Relaxed structures: WN

In WN, one W atom in 18 was replaced by Ti, Cr or Bi. All runs used one cell of 36 atoms, in which the atoms and the lattice relaxed.

Ti substituting for W in WN (P-6m2), 1 in 18, relaxed in r2SCAN:
{"group": "R3m", "cell": {"a": 8.567, "c": 17.227}, "sites": [["N", "9b", 0.1107, 0.2213, 0.9153], ["N", "9b", 0.1107, 0.2214, 0.7484], ["N", "9b", 0.1108, 0.5554, 0.0835], ["N", "9b", 0.1108, 0.2217, 0.584], ["N", "9b", 0.1109, 0.5555, 0.9177], ["N", "9b", 0.111, 0.2219, 0.0848], ["Ti", "3a", 0, 0, 0.6664], ["W", "3a", 0, 0, 0.1667], ["W", "3a", 0, 0, 0.334], ["W", "3a", 0, 0, 0.502], ["W", "3a", 0, 0, 0.8309], ["W", "3a", 0, 0, 0.9992], ["W", "18c", 0.0001, 0.333, 0], ["W", "18c", 0.0004, 0.3334, 0.5]]}

Ti substituting for W in WN (P-6m2), 1 in 18, relaxed in PBEsol:
{"group": "R3m", "cell": {"a": 8.533, "c": 17.147}, "sites": [["N", "9b", 0.1106, 0.2212, 0.7484], ["N", "9b", 0.1107, 0.2213, 0.9154], ["N", "9b", 0.1107, 0.2215, 0.5841], ["N", "9b", 0.1108, 0.5554, 0.0836], ["N", "9b", 0.1108, 0.5554, 0.9177], ["N", "9b", 0.111, 0.2219, 0.0845], ["Ti", "3a", 0, 0, 0.6665], ["W", "3a", 0, 0, 0.1667], ["W", "3a", 0, 0, 0.334], ["W", "3a", 0, 0, 0.5019], ["W", "3a", 0, 0, 0.831], ["W", "3a", 0, 0, 0.9993], ["W", "18c", 0.0003, 0.3334, 0.5], ["W", "18c", 0.0004, 0.3336, 0.6666]]}

Ti substituting for W in WN (P-6m2), 1 in 18, relaxed in HSE06:
{"group": "R3m", "cell": {"a": 8.53, "c": 17.126}, "sites": [["N", "9b", 0.1105, 0.2211, 0.748], ["N", "9b", 0.1106, 0.5553, 0.0835], ["N", "9b", 0.1106, 0.2213, 0.915], ["N", "9b", 0.1107, 0.2214, 0.5841], ["N", "9b", 0.1109, 0.2218, 0.085], ["N", "9b", 0.1111, 0.5555, 0.9181], ["Ti", "3a", 0, 0, 0.6665], ["W", "3a", 0, 0, 0.1664], ["W", "3a", 0, 0, 0.334], ["W", "3a", 0, 0, 0.502], ["W", "3a", 0, 0, 0.8308], ["W", "3a", 0, 0, 0.9989], ["W", "18c", 0.0002, 0.333, 0], ["W", "18c", 0.0002, 0.3331, 0.5]]}

Cr substituting for W in WN (P-6m2), 1 in 18, spin-polarized, relaxed in PBEsol:
{"group": "R3m", "cell": {"a": 8.519, "c": 17.163}, "sites": [["Cr", "3a", 0, 0, 0.6763], ["N", "9b", 0.1097, 0.5549, 0.0826], ["N", "9b", 0.1103, 0.5552, 0.9174], ["N", "9b", 0.1104, 0.5552, 0.248], ["N", "9b", 0.1105, 0.2209, 0.9162], ["N", "9b", 0.1108, 0.2216, 0.0841], ["N", "9b", 0.1109, 0.5554, 0.4167], ["W", "3a", 0, 0, 0.0008], ["W", "3a", 0, 0, 0.1684], ["W", "3a", 0, 0, 0.3362], ["W", "3a", 0, 0, 0.5047], ["W", "3a", 0, 0, 0.8322], ["W", "18c", 0.0005, 0.3323, 0.6654], ["W", "18c", 0.0006, 0.3338, 0.4989]]}

Cr substituting for W in WN (P-6m2), 1 in 18, spin-polarized, relaxed in r2SCAN (second run):
{"group": "R3m", "cell": {"a": 8.568, "c": 17.239}, "sites": [["Cr", "3a", 0, 0, 0.6623], ["N", "9b", 0.1079, 0.554, 0.2472], ["N", "9b", 0.108, 0.554, 0.4187], ["N", "9b", 0.1101, 0.2203, 0.9158], ["N", "9b", 0.1104, 0.2209, 0.0853], ["N", "9b", 0.1105, 0.5552, 0.0825], ["N", "9b", 0.1105, 0.5552, 0.918], ["W", "3a", 0, 0, 0.1667], ["W", "3a", 0, 0, 0.3337], ["W", "3a", 0, 0, 0.5019], ["W", "3a", 0, 0, 0.8285], ["W", "3a", 0, 0, 0.9979], ["W", "18c", 0.0002, 0.3345, 0.5004], ["W", "18c", 0.0002, 0.3348, 0.6672]]}

Cr substituting for W in WN (P-6m2), 1 in 18, spin-polarized, relaxed in HSE06 (doubtful):
{"group": "R3m", "cell": {"a": 8.525, "c": 17.279}, "sites": [["Cr", "3a", 0, 0, 0.9907], ["N", "9b", 0.1036, 0.5518, 0.7519], ["N", "9b", 0.1053, 0.5526, 0.5794], ["N", "9b", 0.1083, 0.5541, 0.2521], ["N", "9b", 0.1085, 0.217, 0.2443], ["N", "9b", 0.1104, 0.5552, 0.0921], ["N", "9b", 0.1107, 0.5554, 0.4162], ["W", "3a", 0, 0, 0.1576], ["W", "3a", 0, 0, 0.3233], ["W", "3a", 0, 0, 0.5003], ["W", "3a", 0, 0, 0.6653], ["W", "3a", 0, 0, 0.8335], ["W", "18c", 0.0001, 0.3334, 0.5014], ["W", "18c", 0.0045, 0.3444, 0.0021]]}

Bi substituting for W in WN (P-6m2), 1 in 18, relaxed in r2SCAN:
{"group": "R3m", "cell": {"a": 8.607, "c": 18.0}, "sites": [["Bi", "3a", 0, 0, 0.9943], ["N", "9b", 0.0982, 0.5491, 0.7606], ["N", "9b", 0.1062, 0.5531, 0.2481], ["N", "9b", 0.1089, 0.5545, 0.5656], ["N", "9b", 0.1102, 0.2204, 0.7476], ["N", "9b", 0.1104, 0.2208, 0.4304], ["N", "9b", 0.1108, 0.5554, 0.9108], ["W", "3a", 0, 0, 0.1635], ["W", "3a", 0, 0, 0.3194], ["W", "3a", 0, 0, 0.5028], ["W", "3a", 0, 0, 0.659], ["W", "3a", 0, 0, 0.8255], ["W", "18c", 0.001, 0.3323, 0.5014], ["W", "18c", 0.0066, 0.3569, 0.0063]]}

Bi substituting for W in WN (P-6m2), 1 in 18, relaxed in HSE06:
{"group": "R3m", "cell": {"a": 8.568, "c": 18.015}, "sites": [["Bi", "3a", 0, 0, 0.6602], ["N", "9b", 0.0981, 0.549, 0.4278], ["N", "9b", 0.1063, 0.5531, 0.913], ["N", "9b", 0.1101, 0.2203, 0.0982], ["N", "9b", 0.1104, 0.2208, 0.4152], ["N", "9b", 0.1104, 0.2208, 0.5637], ["N", "9b", 0.1107, 0.5554, 0.5768], ["W", "3a", 0, 0, 0.1696], ["W", "3a", 0, 0, 0.3251], ["W", "3a", 0, 0, 0.4913], ["W", "3a", 0, 0, 0.8303], ["W", "3a", 0, 0, 0.9849], ["W", "18c", 0.0003, 0.335, 0.8348], ["W", "18c", 0.0065, 0.3587, 0.6743]]}
